Relaxed structures: ScCoSi

Films of ScCoSi with (010) faces were cut to different thicknesses. Each has the bulk's composition, and bare surfaces. Indices refer to the conventional cell of the ordered crystal (Pnma). The in-plane lattice was held at the bulk's, and all atoms relaxed.

ScCoSi (Pnma), relaxed in PBE (VASP):
{"group": "Pnma", "cell": {"a": 6.444, "b": 3.988, "c": 6.835}, "sites": [["Co", "4c", 0.1522, 0.25, 0.062], ["Sc", "4c", 0.0071, 0.75, 0.3061], ["Si", "4c", 0.2057, 0.75, 0.8906]]}

The (010) surface of ScCoSi (Pnma), 4.0 Å film, relaxed in PBE (VASP):
12
Lattice="6.8352 0 0 0 6.4441 0 0 0 14.9939" pbc="T T F"
Si 2.356 2.134 6.375
Si 1.062 5.357 6.375
Sc 5.721 3.077 6.497
Sc 4.532 6.299 6.497
Co 0.517 1.052 7.023
Co 2.9 4.274 7.023
Co 3.935 2.17 7.971
Co 6.318 5.392 7.971
Sc 2.303 0.145 8.497
Sc 1.114 3.367 8.497
Si 5.774 1.088 8.619
Si 4.479 4.31 8.619

The (010) surface of ScCoSi (Pnma), 6.0 Å film, relaxed in PBE (VASP):
18
Lattice="6.8352 0 0 0 6.4441 0 0 0 16.9878" pbc="T T F"
Si 2.985 2.193 6.531
Si 0.432 5.415 6.531
Co 0.87 1.225 6.579
Sc 5.661 3.016 6.573
Co 2.547 4.447 6.579
Sc 4.592 6.238 6.573
Sc 2.134 0.064 8.494
Si 6.396 0.974 8.494
Co 4.272 1.81 8.494
Sc 1.284 3.286 8.494
Si 3.857 4.196 8.494
Co 5.98 5.032 8.494
Co 0.87 1.225 10.409
Sc 5.661 3.016 10.415
Co 2.547 4.447 10.409
Sc 4.592 6.238 10.415
Si 2.985 2.193 10.457
Si 0.432 5.415 10.457

The (010) surface of ScCoSi (Pnma), 8.0 Å film, relaxed in PBE (VASP):
24
Lattice="6.8352 0 0 0 6.4441 0 0 0 18.9817" pbc="T T F"
Si 2.549 1.936 6.422
Si 0.869 5.158 6.422
Sc 5.59 3.145 6.632
Sc 4.662 6.367 6.632
Co 0.55 0.911 6.661
Co 2.868 4.133 6.661
Co 3.928 2.069 8.319
Co 6.324 5.292 8.319
Si 6.212 1.243 8.536
Si 4.041 4.465 8.536
Sc 2.074 0.062 8.57
Sc 1.344 3.285 8.57
Si 2.794 1.979 10.446
Sc 5.491 3.16 10.412
Si 0.623 5.201 10.446
Sc 4.762 6.382 10.412
Co 0.511 1.153 10.662
Co 2.907 4.375 10.662
Co 3.968 2.311 12.321
Co 6.285 5.533 12.321
Sc 2.173 0.077 12.35
Sc 1.245 3.299 12.35
Si 5.966 1.286 12.56
Si 4.286 4.508 12.56
